Computed properties of Mg4Hf3ZrCu3AgIn4 (R3m)

This crystal was modelled from MgHfCuZn (F-43m) by replacing 25% of the Cu by Ag in an ordered pattern, then replacing Zn by In, then replacing 25% of the Hf by Zr in an ordered pattern.

How was it computed?
r2SCAN: meta-GGA DFT (VASP), gave the structure
PBEsol: plane-wave DFT (VASP), relaxed for itself

Computing times, on virtual CPUs of a shared Intel Xeon server
Method | k-points | One run
r2SCAN (VASP) | 5×5×5 | 2.8 min on 16 CPUs
PBEsol (VASP) | 5×5×5 | 2.8 min on 4 CPUs
One run is the wall time to compute the 16-atom cell from scratch, at fixed geometry with those k-points, plus any analysis of its bands, orbitals and charges, which differs between methods.

In a related crystal, the density of states within 0.4 eV of E_F still moved on a denser k-mesh. The density of states is a broadened average over interpolated bands, and can be 20% or more from the value at the Fermi level itself.

Where are the atoms?
The crystal is trigonal (R3m). Its primitive cell in extended XYZ format, in Å:
16
Lattice="-6.7335 0.0015 0.0015 -0.0015 -0.0015 6.7335 -0.0015 6.7335 -0.0015" pbc="T T T"
Mg -6.726 0.009 0.009
Mg -6.721 3.358 3.358
Mg -3.377 3.358 0.014
Mg -3.377 0.014 3.358
Ag -1.664 5.07 5.07
Cu -1.633 1.639 1.639
Cu -5.096 1.639 5.102
Cu -5.096 5.102 1.639
In -5.068 1.667 1.667
In -5.055 5.063 5.063
In -1.672 5.063 1.68
In -1.672 1.68 5.063
Zr -3.404 3.331 3.331
Hf -3.389 0.034 0.034
Hf -6.701 0.034 3.346
Hf -6.701 3.346 0.034

What does the calculation predict?
Formation energy (eV/atom): r2SCAN gives −0.080, PBEsol gives −0.076
Volume per atom (Å³): r2SCAN gives 19.08, PBEsol gives 18.73
Density of states within 0.4 eV of E_F (states/eV per atom): r2SCAN gives 0.41, PBEsol gives 0.45

It has no band gap in r2SCAN, and the states at the Fermi level are mainly Hf d and Zr d.

What is known of its stability?
At 0 K, the machine-learned potential PET-OMAD-S finds no imaginary vibration at the zone centre.